Relaxed structures from a DFT study of N on O's site in LiTaO3 (R3c)

They can include metastable forms and reference structures, such as a clean host or a free molecule. Learned potentials proposed many of the starting structures, and made any amorphous part.

A periodic cell (Li16NO47Ta16, charge -1), relaxed in HSE06:
80
Lattice="5.1374 -8.8982 0 -5.1374 -8.8982 0 -5.1374 -2.9661 -9.201" pbc="T T T"
Li -5.129 -11.865 -9.191
Li -2.577 -7.424 -9.183
Li -5.124 -2.996 -9.116
Ta -5.14 -14.84 -8.476
Ta -7.706 -10.385 -8.482
Ta -2.565 -10.384 -8.479
Ta -5.13 -5.937 -8.484
O -4.497 -4.422 -7.561
O -4.193 -19.502 -7.534
O -4.144 -16.143 -7.5
O -1.637 -15.052 -7.529
O -6.775 -15.038 -7.518
O -4.504 -13.304 -7.518
O -6.696 -11.686 -7.509
O -1.566 -11.707 -7.54
O -4.198 -10.599 -7.512
O -7.073 -8.853 -7.517
O -1.938 -8.849 -7.519
O -4.129 -7.247 -7.511
Li -2.55 -13.362 -6.885
Li -5.133 -8.898 -6.895
Li 0.006 -8.942 -6.873
Li -2.615 -4.436 -6.883
Ta -2.566 -16.313 -6.176
Ta -5.137 -11.877 -6.175
Ta -2.557 -7.417 -6.172
Ta -0.035 -11.805 -6.137
O -3.538 -17.591 -5.183
O -3.189 -14.774 -5.227
O -6.127 -13.178 -5.205
O -1.01 -13.196 -5.209
O -3.504 -12.076 -5.211
O -5.759 -10.335 -5.219
N -0.638 -10.3 -5.212
O -3.57 -8.717 -5.205
O -6.059 -7.625 -5.214
O -0.938 -7.572 -5.197
O -3.205 -5.885 -5.219
O -3.481 -3.194 -5.221
Li -2.587 -10.384 -4.582
Li 2.554 -10.39 -4.572
Li -5.134 -5.928 -4.614
Li 0.028 -5.955 -4.544
Ta -2.559 -13.345 -3.883
Ta -0.051 -8.973 -3.928
Ta -5.14 -8.902 -3.879
Ta -2.582 -4.438 -3.892
O -1.631 -18.004 -2.912
O -1.569 -14.656 -2.899
O 0.928 -13.555 -2.911
O -4.197 -13.549 -2.923
O -1.937 -11.817 -2.909
O -4.134 -10.203 -2.91
O 1.013 -10.19 -2.88
O -1.648 -9.089 -2.867
O -4.505 -7.367 -2.916
O 0.619 -7.329 -2.932
O -1.583 -5.738 -2.9
O -1.943 -2.912 -2.923
Li 0 -11.856 -2.301
Li -2.567 -7.41 -2.283
Li 2.526 -7.427 -2.317
Li -0.01 -2.994 -2.247
Ta -0.001 -14.839 -1.58
Ta -2.567 -10.381 -1.575
Ta 2.569 -10.385 -1.578
Ta 0.017 -5.971 -1.614
O -0.99 -16.137 -0.602
O -0.623 -13.304 -0.613
O -3.56 -11.698 -0.621
O 1.573 -11.69 -0.601
O -0.931 -10.6 -0.607
O -3.198 -8.857 -0.608
O 1.945 -8.849 -0.616
O -1 -7.241 -0.607
O 1.643 -6.152 -0.609
O -3.498 -6.143 -0.616
O -0.605 -4.404 -0.646
O -0.931 -1.702 -0.627
Li -2.524 -4.453 -0.008

A periodic cell (Li16NO47Ta16, charge +1), relaxed in HSE06:
80
Lattice="5.1374 -8.8982 0 -5.1374 -8.8982 0 -5.1374 -2.9661 -9.201" pbc="T T T"
Li -2.556 -16.304 -9.173
Li -5.193 -11.902 -9.17
Ta -5.125 -14.846 -8.486
Ta -2.577 -10.55 -8.501
Ta -7.674 -10.37 -8.506
Ta -5.104 -5.959 -8.479
O -4.172 -19.565 -7.598
O -4.074 -16.123 -7.55
O -1.581 -11.869 -7.61
O -6.758 -15.211 -7.529
O -1.589 -15.06 -7.504
O -4.549 -13.315 -7.508
O -6.68 -11.689 -7.537
O -4.18 -10.58 -7.474
O -7.062 -8.862 -7.507
O -4.045 -7.28 -7.532
O -4.491 -4.409 -7.526
Li -4.851 -17.831 -6.956
Li -2.6 -13.407 -6.859
Li -7.679 -13.344 -6.928
Li -5.12 -8.898 -6.87
O -1.618 -9.345 -6.829
Ta -2.539 -16.296 -6.181
Ta -0.02 -11.864 -6.241
Ta -5.161 -11.848 -6.167
Ta -2.568 -7.384 -6.092
N -0.928 -10.091 -5.709
O -3.592 -17.604 -5.256
O -3.182 -14.773 -5.226
O -6.21 -13.153 -5.234
O -1.013 -13.141 -5.204
O -3.553 -12.097 -5.189
O -5.793 -10.325 -5.203
O -3.617 -8.678 -5.168
O -6.074 -7.613 -5.185
O -3.231 -5.879 -5.194
O -3.598 -3.121 -5.165
O -0.947 -7.462 -5.105
Li -2.667 -10.383 -4.578
Li 2.522 -10.35 -4.62
Li -0.036 -14.807 -4.545
Li -5.113 -14.739 -4.549
Ta -2.546 -13.335 -3.888
Ta -5.156 -8.894 -3.858
Ta -0.029 -8.839 -3.936
Ta -2.585 -4.442 -3.864
O 0.969 -10.184 -2.988
O -1.639 -9.122 -2.952
O -1.668 -17.979 -2.882
O -1.559 -14.648 -2.901
O -4.178 -13.577 -2.891
O 0.926 -13.562 -2.9
O -1.93 -11.797 -2.939
O -4.15 -10.207 -2.916
O -4.532 -7.375 -2.871
O 0.631 -7.371 -2.911
O -1.56 -5.694 -2.877
O -1.937 -2.899 -2.928
Li -2.561 -16.289 -2.328
Li -5.111 -11.873 -2.275
Li -0.012 -11.851 -2.291
Li -2.561 -7.404 -2.28
Ta 0.008 -14.824 -1.56
Ta -2.56 -10.359 -1.606
Ta 2.583 -10.424 -1.631
Ta 0.049 -5.933 -1.555
O -3.17 -8.827 -0.667
O -0.643 -13.294 -0.625
O -3.587 -11.664 -0.632
O 1.536 -11.678 -0.646
O -0.956 -10.609 -0.597
O 1.914 -8.871 -0.583
O -0.977 -7.254 -0.632
O -3.489 -6.123 -0.608
O -0.601 -4.415 -0.593
O -0.965 -1.734 -0.62
O -1.013 -16.084 -0.516
O 1.664 -6.137 -0.52
Li -2.578 -13.252 -0.129
Li -5.09 -8.913 -0.008

A periodic cell (Li16NO47Ta16, charge +3), relaxed in HSE06:
80
Lattice="5.1374 -8.8982 0 -5.1374 -8.8982 0 -5.1374 -2.9661 -9.201" pbc="T T T"
Li -2.631 -16.32 -9.143
Li -5.225 -11.927 -9.137
Ta -2.754 -10.372 -8.687
Ta -5.111 -14.841 -8.497
Ta -7.667 -10.37 -8.505
Ta -5.138 -5.991 -8.48
O -4.187 -19.52 -7.537
O -4.065 -16.127 -7.543
O -6.74 -15.246 -7.515
O -4.56 -13.32 -7.505
O -6.71 -11.709 -7.542
O -4.238 -10.579 -7.516
O -7.075 -8.861 -7.492
O -4.065 -7.257 -7.519
O -4.459 -4.413 -7.51
O -1.589 -15.037 -7.443
O -1.702 -11.602 -7.308
O -1.672 -9.342 -7.154
Li -4.926 -17.774 -7.009
Li -7.551 -13.434 -6.976
Li -2.656 -13.386 -6.786
Li -5.136 -8.895 -6.841
Ta 0.148 -11.969 -6.295
N -1.532 -10.531 -6.32
Ta -2.561 -16.314 -6.174
Ta -5.176 -11.839 -6.181
Ta -2.572 -7.394 -6.088
O -3.684 -17.656 -5.248
O -3.183 -14.793 -5.199
O -6.221 -13.172 -5.249
O -0.988 -13.053 -5.197
O -3.591 -12.146 -5.183
O -5.795 -10.334 -5.2
O -3.617 -8.714 -5.218
O -6.104 -7.64 -5.171
O -3.201 -5.898 -5.185
O -0.94 -7.66 -5.115
O -3.525 -3.1 -5.126
Li -5.122 -14.712 -4.703
Li -2.585 -19.215 -4.598
Li -2.751 -10.417 -4.622
Li -0.037 -14.827 -4.519
Ta -2.55 -13.325 -3.877
Ta -5.147 -8.894 -3.869
Ta -2.566 -4.423 -3.865
Ta 0.112 -8.71 -3.738
O -1.566 -9.136 -2.959
O -1.645 -18.021 -2.88
O -1.528 -14.631 -2.934
O -4.184 -13.554 -2.867
O 0.96 -13.57 -2.901
O -1.932 -11.794 -2.931
O -4.113 -10.193 -2.93
O 1.011 -10.19 -2.937
O -4.525 -7.376 -2.893
O -1.532 -5.755 -2.906
O -1.892 -2.937 -2.865
O 0.784 -7.322 -2.776
Li -2.404 -16.28 -2.423
Li -0.001 -11.857 -2.309
Li -5.054 -11.821 -2.345
Li -2.6 -7.442 -2.3
Ta 0.007 -14.822 -1.566
Ta -2.55 -10.366 -1.606
Ta 2.609 -10.442 -1.597
Ta -0.062 -5.838 -1.584
O -3.151 -8.807 -0.679
O -1.062 -16.129 -0.616
O -0.637 -13.308 -0.62
O 1.553 -11.694 -0.628
O -3.616 -11.636 -0.626
O -0.961 -10.625 -0.582
O 1.902 -8.875 -0.558
O -0.958 -7.212 -0.608
O -3.506 -6.139 -0.595
O -0.684 -4.371 -0.573
O 1.633 -6.002 -0.504
O -0.966 -1.664 -0.534
Li -5.072 -8.858 -0.217
Li -2.546 -13.158 -0.085

A periodic cell (Li16NO47Ta16, charge +5), relaxed in DD-RSH-CAM:
80
Lattice="5.1374 -8.8982 0 -5.1374 -8.8982 0 -5.1374 -2.9661 -9.201" pbc="T T T"
Li -2.651 -16.346 -9.111
Li -5.249 -11.944 -9.13
Ta -2.639 -10.618 -8.621
Ta -5.272 -5.961 -8.585
Ta -7.638 -10.381 -8.482
Ta -5.143 -14.835 -8.41
Li -4.86 -17.834 -8.143
O -4.171 -19.581 -7.524
O -4.123 -16.155 -7.478
O -1.619 -15.061 -7.453
O -6.637 -11.666 -7.511
O -1.521 -11.679 -7.482
O -4.238 -7.303 -7.509
O -4.346 -4.572 -7.458
O -4.552 -13.318 -7.438
O -4.144 -10.588 -7.447
O -7.132 -8.872 -7.432
O -6.744 -15.178 -7.299
O -1.799 -9.021 -7.135
Li -7.465 -13.321 -6.922
Li -5.229 -8.978 -6.865
Li -2.596 -13.372 -6.832
Ta 0.151 -12.108 -6.429
Ta -5.114 -11.812 -6.161
N -1.06 -9.272 -6.181
Ta -2.945 -7.213 -6.225
Ta -2.625 -16.316 -6.13
O -1.041 -8.344 -5.387
O -3.191 -14.763 -5.179
O -6.221 -13.094 -5.208
O -1.017 -13.054 -5.223
O -5.751 -10.298 -5.184
O -3.61 -8.632 -5.16
O -3.654 -17.616 -5.084
O -3.544 -12.065 -5.123
O -6.148 -7.627 -5.122
O -3.341 -5.819 -5.122
O -3.58 -3.126 -5.148
Li -7.702 -10.383 -4.849
Li -0.146 -14.791 -4.542
Li -5.03 -14.426 -4.462
Li -2.868 -10.338 -4.365
Ta -2.516 -13.286 -3.896
Ta -5.206 -8.873 -3.841
Ta -2.55 -4.411 -3.847
Ta 0.216 -8.857 -3.592
O -1.532 -9.162 -2.963
O -1.477 -5.747 -2.981
O -1.502 -14.586 -2.907
O -4.141 -13.591 -2.855
O -1.942 -11.788 -2.881
O -4.113 -10.146 -2.89
O -1.647 -18.016 -2.802
O 0.995 -13.522 -2.799
O 1.011 -10.299 -2.812
O -4.544 -7.371 -2.821
O -1.874 -2.937 -2.834
O 0.76 -7.363 -2.748
Li -5.011 -11.852 -2.491
Li -2.424 -16.231 -2.39
Li -2.547 -7.461 -2.319
Li -0.042 -11.884 -2.197
Ta 0.036 -14.784 -1.626
Ta 2.612 -10.512 -1.575
Ta -2.582 -10.395 -1.538
Ta 0.027 -5.883 -1.521
O -3.623 -11.686 -0.624
O 1.871 -8.94 -0.569
O -3.133 -8.823 -0.641
O -1.011 -7.197 -0.612
O -0.701 -4.39 -0.585
O -1.052 -16.033 -0.513
Li -2.556 -13.325 -0.468
O -0.612 -13.344 -0.493
O 1.568 -11.676 -0.518
O -0.985 -10.667 -0.515
O -3.585 -6.148 -0.467
O 1.61 -6.132 -0.477
O -0.934 -1.627 -0.507
Li -5.074 -8.772 -0.372

A periodic cell (Li16NO47Ta16, charge +4, net moment 1 μB), relaxed in DD-RSH-CAM:
80
Lattice="5.1374 -8.8982 0 -5.1374 -8.8982 0 -5.1374 -2.9661 -9.201" pbc="T T T"
Li -2.645 -16.346 -9.159
Li -5.274 -11.917 -9.1
Ta -2.779 -10.406 -8.817
Ta -5.099 -14.853 -8.486
Ta -7.721 -10.367 -8.463
Ta -5.138 -6.026 -8.513
O -4.052 -16.111 -7.508
O -6.724 -15.257 -7.476
O -4.579 -13.344 -7.459
O -6.699 -11.679 -7.524
O -4.2 -10.637 -7.532
O -7.085 -8.853 -7.469
O -4.066 -7.273 -7.506
O -4.172 -19.502 -7.378
O -1.554 -15.029 -7.419
O -4.342 -4.514 -7.446
O -1.616 -11.399 -7.241
O -1.811 -9.285 -7.167
Li -7.445 -13.441 -7.069
Li -4.928 -17.688 -6.875
Li -5.11 -8.948 -6.943
Li -2.669 -13.421 -6.742
N -1.559 -10.35 -6.415
Ta 0.245 -12.104 -6.313
Ta -2.532 -16.304 -6.178
Ta -5.155 -11.826 -6.183
Ta -2.607 -7.368 -6.081
O -3.659 -17.591 -5.194
O -3.152 -14.768 -5.191
O -6.206 -13.159 -5.233
O -0.993 -13.014 -5.221
O -3.561 -12.102 -5.177
O -5.78 -10.33 -5.193
O -3.613 -8.713 -5.178
O -0.953 -7.732 -5.145
O -6.133 -7.624 -5.085
O -3.204 -5.907 -5.14
O -3.513 -3.139 -5.094
Li -5.109 -14.741 -4.878
Li -2.597 -19.212 -4.639
Li -0.065 -14.793 -4.489
Li -2.757 -10.39 -4.449
Ta -2.583 -13.297 -3.862
Ta -5.137 -8.907 -3.884
Ta -2.538 -4.445 -3.855
Ta 0.094 -8.712 -3.724
O 1.02 -10.186 -2.95
Li -2.392 -16.268 -2.876
O -1.507 -14.583 -2.944
O 0.986 -13.605 -2.875
O -1.948 -11.766 -2.921
O -4.117 -10.167 -2.867
O -1.563 -9.141 -2.913
O -1.53 -5.776 -2.897
O -1.613 -18.052 -2.837
O -4.175 -13.545 -2.85
O -4.573 -7.426 -2.801
O 0.769 -7.323 -2.773
O -1.896 -2.962 -2.844
Li 0.001 -11.87 -2.36
Li -5.04 -11.825 -2.361
Li -2.623 -7.454 -2.259
Ta -0.004 -14.8 -1.56
Ta 2.599 -10.477 -1.612
Ta -2.535 -10.37 -1.561
Ta -0.086 -5.867 -1.591
Li -5.126 -8.87 -0.845
O -1.078 -16.119 -0.586
O -0.646 -13.307 -0.593
O 1.539 -11.703 -0.613
O -3.612 -11.642 -0.605
O 1.854 -8.927 -0.576
O -3.152 -8.813 -0.634
O -0.995 -7.178 -0.577
O -0.675 -4.386 -0.563
O -0.975 -10.627 -0.524
O -3.547 -6.162 -0.545
O 1.601 -6.007 -0.508
O -0.978 -1.68 -0.519
Li -2.544 -13.174 -0.087

A periodic cell (Li16NO47Ta16, charge +3, net moment 2 μB), relaxed in DD-RSH-CAM:
80
Lattice="5.1374 -8.8982 0 -5.1374 -8.8982 0 -5.1374 -2.9661 -9.201" pbc="T T T"
Li -5.121 -11.86 -9.182
Ta -5.141 -14.813 -8.478
Ta -2.572 -10.349 -8.454
Ta -5.166 -6.04 -8.548
Ta -7.738 -10.365 -8.433
O -4.09 -16.123 -7.54
O -6.72 -15.087 -7.467
O -1.592 -15.093 -7.488
O -4.526 -13.289 -7.533
O -6.693 -11.673 -7.521
O -1.488 -11.631 -7.46
O -4.173 -10.607 -7.47
O -7.06 -8.883 -7.455
O -1.917 -8.862 -7.482
O -4.09 -7.233 -7.54
O -4.384 -4.492 -7.519
O -4.193 -19.506 -7.392
Li -2.568 -13.325 -7.099
Li -5.131 -17.718 -7.026
Li -7.557 -13.423 -6.858
Li -5.073 -8.918 -6.855
Ta 0.089 -12.157 -6.352
Ta -2.582 -16.423 -6.222
Ta -5.167 -11.854 -6.193
Ta -2.584 -7.428 -6.177
O -1.043 -13.304 -5.345
O -3.664 -17.661 -5.219
O -3.325 -14.891 -5.198
O -6.186 -13.151 -5.243
O -3.53 -12.147 -5.203
O -5.725 -10.349 -5.178
O -3.66 -8.684 -5.249
O -0.968 -7.816 -5.164
O -6.146 -7.646 -5.152
O -3.131 -5.904 -5.189
O -3.573 -3.195 -5.155
Li -3.034 -10.374 -4.69
Li -0.183 -5.939 -4.693
Li 2.531 -10.405 -4.574
Li -5.099 -5.962 -4.557
N -1.042 -11.009 -4.297
Ta -2.664 -13.573 -4.076
Ta -5.17 -8.852 -3.864
Ta -2.549 -4.417 -3.856
Ta 0.062 -8.762 -3.727
O -1.578 -11.638 -3.362
O -4.013 -10.171 -2.97
O -1.53 -14.573 -2.937
O 0.994 -13.583 -2.869
O -4.106 -13.533 -2.863
O 1.048 -10.143 -2.879
O -4.522 -7.352 -2.901
O -1.469 -5.726 -2.943
O -1.927 -2.902 -2.897
O -1.596 -18.013 -2.847
O -1.562 -9.02 -2.763
O 0.73 -7.322 -2.843
Li -5.049 -11.827 -2.418
Li -2.561 -7.289 -2.344
Li -2.473 -16.292 -2.178
Li 0.207 -11.868 -2.139
Ta -0.002 -14.797 -1.571
Ta 2.6 -10.367 -1.544
Ta -2.618 -10.226 -1.5
Ta 0.002 -5.917 -1.54
O -3.574 -11.66 -0.691
O -1.046 -16.088 -0.629
O -0.611 -13.263 -0.637
O 1.553 -11.661 -0.617
O -0.98 -10.628 -0.624
O 1.989 -8.851 -0.559
O -1.036 -7.184 -0.591
O -3.535 -6.171 -0.552
O -0.663 -4.394 -0.611
O -3.281 -8.837 -0.527
O 1.61 -6.139 -0.55
O -0.929 -1.686 -0.537
Li -0.106 -17.734 -0.123
Li -2.545 -13.316 -0.029
Li 2.485 -13.323 -0.046

A periodic cell (Li16NO47Ta16, charge +2, net moment 1 μB), relaxed in DD-RSH-CAM:
80
Lattice="5.1374 -8.8982 0 -5.1374 -8.8982 0 -5.1374 -2.9661 -9.201" pbc="T T T"
Li -2.596 -16.312 -9.178
Li -5.233 -11.919 -9.173
Ta -2.603 -10.627 -8.571
Ta -5.126 -14.834 -8.489
Ta -7.67 -10.369 -8.503
Ta -5.114 -6.019 -8.5
O -4.165 -19.563 -7.562
O -4.049 -16.101 -7.564
O -1.551 -11.864 -7.638
O -6.741 -15.242 -7.506
O -1.569 -15.07 -7.477
O -4.57 -13.312 -7.499
O -6.659 -11.669 -7.537
O -4.139 -10.594 -7.455
O -7.091 -8.863 -7.493
O -4.039 -7.274 -7.527
O -4.445 -4.443 -7.538
Li -4.77 -17.792 -7.066
Li -7.604 -13.349 -6.957
Li -2.607 -13.397 -6.873
Li -5.101 -8.911 -6.872
O -1.559 -9.391 -6.738
Ta 0.049 -11.998 -6.323
Ta -2.547 -16.284 -6.175
Ta -5.156 -11.839 -6.159
Ta -2.577 -7.341 -6.051
N -0.928 -10.06 -5.764
O -3.664 -17.594 -5.286
O -3.17 -14.76 -5.222
O -6.217 -13.137 -5.234
O -1.027 -13.09 -5.212
O -3.554 -12.097 -5.175
O -5.773 -10.316 -5.2
O -3.622 -8.66 -5.166
O -6.107 -7.632 -5.161
O -3.245 -5.854 -5.18
O -3.589 -3.143 -5.179
O -0.986 -7.454 -5.052
Li 2.498 -10.348 -4.669
Li -5.126 -14.719 -4.578
Li -0.057 -14.81 -4.511
Li -2.77 -10.363 -4.481
Ta -2.569 -13.324 -3.875
Ta -5.17 -8.881 -3.851
Ta -0.008 -8.794 -3.882
Ta -2.571 -4.444 -3.852
O 0.988 -10.166 -2.993
O -1.658 -17.987 -2.865
O -1.541 -14.619 -2.913
O -4.178 -13.585 -2.878
O 0.945 -13.565 -2.885
O -1.952 -11.791 -2.932
O -4.135 -10.183 -2.916
O -1.62 -9.149 -2.945
O -4.556 -7.367 -2.864
O 0.659 -7.357 -2.88
O -1.545 -5.684 -2.879
O -1.938 -2.897 -2.923
Li -2.529 -16.271 -2.39
Li -5.094 -11.856 -2.303
Li -0.013 -11.843 -2.315
Li -2.575 -7.406 -2.286
Ta 0.008 -14.81 -1.562
Ta 2.592 -10.451 -1.641
Ta -2.569 -10.365 -1.589
Ta 0.051 -5.937 -1.545
O -3.164 -8.83 -0.652
O -0.635 -13.296 -0.612
O -3.6 -11.672 -0.639
O 1.52 -11.665 -0.648
O -0.976 -10.622 -0.578
O 1.887 -8.895 -0.597
O -0.993 -7.235 -0.626
O -3.513 -6.142 -0.59
O -0.607 -4.423 -0.577
O -0.971 -1.756 -0.618
O -1.041 -16.061 -0.519
O 1.645 -6.15 -0.514
Li -2.568 -13.261 -0.133
Li -5.1 -8.906 -0.083

A periodic cell (Li16NO47Ta16, charge +1, net moment 2 μB), relaxed in DD-RSH-CAM:
80
Lattice="5.1374 -8.8982 0 -5.1374 -8.8982 0 -5.1374 -2.9661 -9.201" pbc="T T T"
Li -7.676 -16.312 -9.184
Li -2.622 -16.327 -9.191
Li -5.133 -11.869 -9.163
Ta -5.138 -14.82 -8.485
Ta -7.712 -10.385 -8.475
Ta -2.564 -10.392 -8.465
Ta -5.164 -6.031 -8.53
O -4.409 -4.479 -7.594
O -4.199 -19.53 -7.509
O -4.104 -16.11 -7.524
O -6.753 -15.096 -7.509
O -1.605 -15.056 -7.497
O -4.537 -13.297 -7.513
O -6.685 -11.672 -7.515
O -1.528 -11.704 -7.522
O -4.184 -10.616 -7.501
O -7.11 -8.856 -7.503
O -1.92 -8.889 -7.476
O -4.118 -7.255 -7.521
Li -5.091 -17.746 -7.019
Li -7.596 -13.402 -6.904
Li -2.612 -13.359 -6.883
Li -5.146 -8.919 -6.866
Ta 0.079 -12.103 -6.346
Ta -2.582 -16.319 -6.17
Ta -5.143 -11.854 -6.175
Ta -2.573 -7.438 -6.166
O -3.623 -17.597 -5.208
O -3.181 -14.771 -5.217
O -6.16 -13.153 -5.221
O -1.005 -13.174 -5.24
O -3.516 -12.092 -5.208
N -0.537 -10.385 -5.187
O -5.755 -10.329 -5.213
O -3.594 -8.716 -5.202
O -0.947 -7.659 -5.178
O -6.094 -7.646 -5.201
O -3.168 -5.899 -5.216
O -3.525 -3.213 -5.225
Li -5.138 -14.779 -4.616
Li 2.534 -10.387 -4.606
Li 0.006 -14.855 -4.539
Li -2.784 -10.391 -4.447
Ta -2.583 -13.34 -3.875
Ta -5.168 -8.882 -3.873
Ta -2.566 -4.454 -3.872
Ta 0.007 -8.789 -3.788
O -1.949 -11.775 -2.963
O -1.637 -18.016 -2.897
O -1.552 -14.614 -2.909
O 0.946 -13.581 -2.913
O -4.186 -13.547 -2.892
O -4.123 -10.174 -2.916
O 0.992 -10.157 -2.907
O -1.618 -9.093 -2.888
O -4.54 -7.358 -2.917
O 0.7 -7.297 -2.877
O -1.532 -5.736 -2.912
O -1.972 -2.91 -2.925
Li -0.003 -11.859 -2.308
Li -5.143 -11.841 -2.337
Li -2.598 -7.399 -2.276
Li -2.514 -16.295 -2.249
Ta 0 -14.817 -1.577
Ta -2.575 -10.396 -1.564
Ta 2.565 -10.385 -1.573
Ta 0.016 -5.936 -1.56
O -1.027 -16.113 -0.622
O -0.611 -13.294 -0.615
O -3.582 -11.704 -0.643
O 1.549 -11.672 -0.614
O -0.952 -10.61 -0.6
O -3.179 -8.852 -0.622
O 1.965 -8.851 -0.603
O -1.005 -7.215 -0.607
O -3.517 -6.168 -0.604
O 1.62 -6.141 -0.564
O -0.652 -4.401 -0.62
O -0.942 -1.723 -0.615
Li -5.141 -8.894 -0.137

A periodic cell (Li16NO47Ta16, net moment 1 μB), relaxed in DD-RSH-CAM:
80
Lattice="5.1374 -8.8982 0 -5.1374 -8.8982 0 -5.1374 -2.9661 -9.201" pbc="T T T"
Li -10.267 -11.873 -9.2
Li -5.132 -11.866 -9.183
Li -7.702 -7.421 -9.197
Ta -5.136 -14.831 -8.481
Ta -7.708 -10.381 -8.475
Ta -2.568 -10.393 -8.48
Ta -5.141 -5.962 -8.501
O -4.491 -4.416 -7.567
O -4.196 -19.505 -7.517
O -4.117 -16.11 -7.506
O -6.754 -15.075 -7.511
O -1.611 -15.051 -7.514
O -4.531 -13.303 -7.514
O -6.699 -11.668 -7.503
O -1.552 -11.699 -7.534
O -4.186 -10.616 -7.511
O -7.097 -8.852 -7.508
O -1.939 -8.877 -7.502
O -4.121 -7.232 -7.512
Li -5.094 -17.778 -6.943
Li -7.69 -13.368 -6.907
Li -2.585 -13.363 -6.889
Li -5.145 -8.91 -6.89
Ta -2.563 -16.313 -6.168
Ta -5.14 -11.867 -6.176
Ta 0.011 -11.936 -6.226
Ta -2.574 -7.434 -6.181
O -3.557 -17.561 -5.178
O -3.167 -14.768 -5.219
O -6.144 -13.157 -5.207
O -0.991 -13.179 -5.209
O -3.522 -12.097 -5.207
O -5.75 -10.337 -5.214
N -0.656 -10.347 -5.193
O -3.582 -8.708 -5.206
O -0.941 -7.66 -5.211
O -6.07 -7.633 -5.209
O -3.167 -5.901 -5.215
O -3.52 -3.216 -5.218
Li -5.117 -14.834 -4.586
Li -2.63 -10.398 -4.551
Li 2.542 -10.38 -4.601
Li -5.124 -5.945 -4.581
Ta -2.566 -13.338 -3.879
Ta -5.146 -8.896 -3.882
Ta -0.023 -8.882 -3.852
Ta -2.57 -4.455 -3.882
O -1.63 -18.025 -2.916
O -1.563 -14.625 -2.896
O -4.18 -13.555 -2.902
O 0.948 -13.581 -2.912
O -1.951 -11.8 -2.926
O -4.125 -10.177 -2.906
O 0.987 -10.189 -2.911
O -4.532 -7.372 -2.911
O 0.637 -7.316 -2.914
O -1.557 -5.732 -2.899
O -1.967 -2.919 -2.924
O -1.62 -9.073 -2.844
Li -0.006 -11.875 -2.288
Li -2.585 -7.402 -2.271
Li 2.572 -7.417 -2.298
Li -0.002 -2.97 -2.289
Ta 0 -14.834 -1.581
Ta -2.564 -10.374 -1.575
Ta 2.567 -10.388 -1.585
Ta 0.012 -5.944 -1.582
O -1.008 -16.12 -0.609
O -0.605 -13.304 -0.613
O -3.571 -11.676 -0.621
O 1.559 -11.67 -0.611
O -0.948 -10.612 -0.598
O -3.182 -8.855 -0.599
O 1.957 -8.855 -0.624
O -1.003 -7.21 -0.595
O -3.514 -6.16 -0.608
O 1.627 -6.156 -0.592
O -0.608 -4.397 -0.627
O -0.95 -1.718 -0.622
Li -2.559 -13.343 -0.005

A periodic cell (Li16NO47Ta16, charge -1), relaxed in DD-RSH-CAM:
80
Lattice="5.1374 -8.8982 0 -5.1374 -8.8982 0 -5.1374 -2.9661 -9.201" pbc="T T T"
Li -5.129 -11.866 -9.199
Li -2.578 -7.424 -9.192
Li -5.124 -2.997 -9.124
Ta -5.14 -14.84 -8.477
Ta -7.706 -10.385 -8.484
Ta -2.564 -10.385 -8.48
Ta -5.13 -5.938 -8.487
O -4.512 -4.429 -7.563
O -4.18 -19.516 -7.534
O -4.138 -16.126 -7.497
O -6.763 -15.053 -7.516
O -1.625 -15.066 -7.526
O -4.522 -13.308 -7.514
O -6.689 -11.669 -7.506
O -1.561 -11.692 -7.54
O -4.186 -10.613 -7.509
O -7.091 -8.856 -7.513
O -1.956 -8.853 -7.515
O -4.124 -7.231 -7.509
Li -2.549 -13.363 -6.894
Li -5.133 -8.898 -6.903
Li 0.006 -8.943 -6.881
Li -2.615 -4.436 -6.892
Ta -2.567 -16.313 -6.176
Ta -5.137 -11.876 -6.176
Ta -2.557 -7.416 -6.174
Ta -0.033 -11.809 -6.141
O -3.543 -17.573 -5.181
O -3.171 -14.777 -5.223
O -6.133 -13.16 -5.203
O -1.017 -13.182 -5.205
O -3.516 -12.09 -5.209
O -5.742 -10.339 -5.215
N -0.624 -10.304 -5.206
O -3.575 -8.699 -5.202
O -6.07 -7.638 -5.211
O -0.951 -7.584 -5.193
O -3.188 -5.889 -5.215
O -3.491 -3.209 -5.217
Li -2.591 -10.384 -4.59
Li 2.552 -10.39 -4.58
Li 0.028 -5.956 -4.551
Li -5.134 -5.928 -4.623
Ta -2.558 -13.344 -3.884
Ta -0.046 -8.966 -3.924
Ta -5.14 -8.902 -3.88
Ta -2.581 -4.439 -3.893
O -1.619 -18.017 -2.91
O -1.562 -14.638 -2.896
O -4.185 -13.562 -2.92
O 0.941 -13.569 -2.908
O -1.954 -11.82 -2.906
O -4.128 -10.185 -2.907
O 1.019 -10.173 -2.876
O -1.636 -9.102 -2.863
O -4.523 -7.371 -2.913
O 0.604 -7.326 -2.924
O -1.577 -5.721 -2.898
O -1.962 -2.916 -2.919
Li 0 -11.856 -2.31
Li -2.566 -7.411 -2.291
Li 2.527 -7.427 -2.325
Li -0.01 -2.995 -2.255
Ta 0 -14.838 -1.581
Ta -2.567 -10.381 -1.576
Ta 2.568 -10.384 -1.58
Ta 0.016 -5.969 -1.614
O -0.996 -16.119 -0.599
O -0.606 -13.308 -0.61
O -3.566 -11.682 -0.62
O 1.567 -11.672 -0.598
O -0.942 -10.613 -0.604
O -3.18 -8.861 -0.605
O 1.962 -8.852 -0.613
O -1.006 -7.224 -0.604
O -3.509 -6.157 -0.614
O 1.631 -6.166 -0.606
O -0.59 -4.407 -0.643
O -0.944 -1.717 -0.625
Li -2.525 -4.453 -0.016
